Crystal record: WPt3SSe7 (P3m1)

This crystal was derived from TaPt3SSe7 (P3m1; itself made from PtSe2 by substitution) by replacing Ta by W.

The geometry is from rev-vdW-DF2 (VASP, 500 eV cutoff) under symmetry constraints.

Computing times, on virtual CPUs of a shared server
Method | k-points | One run
rev-vdW-DF2 (VASP) | 10×10×2 | 3.3 min on 16 CPUs
One run is the wall time to compute the 12-atom cell from scratch, at fixed geometry with those k-points, plus any analysis of its bands, orbitals and charges, which differs between methods.

A machine-learned potential finds that this structure, once disturbed, distorts and gains at least 42 meV per atom. The density of states is a broadened average over interpolated bands, and can be 20% or more from the value at the Fermi level itself. The formation energy's elemental references include the S8 molecule.

Method | Formation energy (eV/atom) | Volume per atom (Å³) | Density of states within 0.4 eV of E_F (states/eV per atom)
rev-vdW-DF2 | −0.333 | 20.86 | 0.33

It has no band gap in rev-vdW-DF2, and the states at the Fermi level are mainly W d and Se p.

data_WPt3SSe7
_symmetry_space_group_name_H-M 'P3m1'
_symmetry_Int_Tables_number 156
_cell_length_a 3.669
_cell_length_b 3.669
_cell_length_c 21.478
_cell_angle_alpha 90
_cell_angle_beta 90
_cell_angle_gamma 120
loop_
_atom_site_label
_atom_site_fract_x
_atom_site_fract_y
_atom_site_fract_z
S1 0 0 0.4331
Se1 0 0 0.1835
Se2 0.6667 0.3333 0.0642
Se3 0.6667 0.3333 0.3096
Se4 0 0 0.6919
Se5 0.6667 0.3333 0.5654
Se6 0 0 0.9379
Se7 0.6667 0.3333 0.8182
W1 0.3333 0.6667 0.4935
Pt1 0.3333 0.6667 0.001
Pt2 0.3333 0.6667 0.2463
Pt3 0.3333 0.6667 0.7553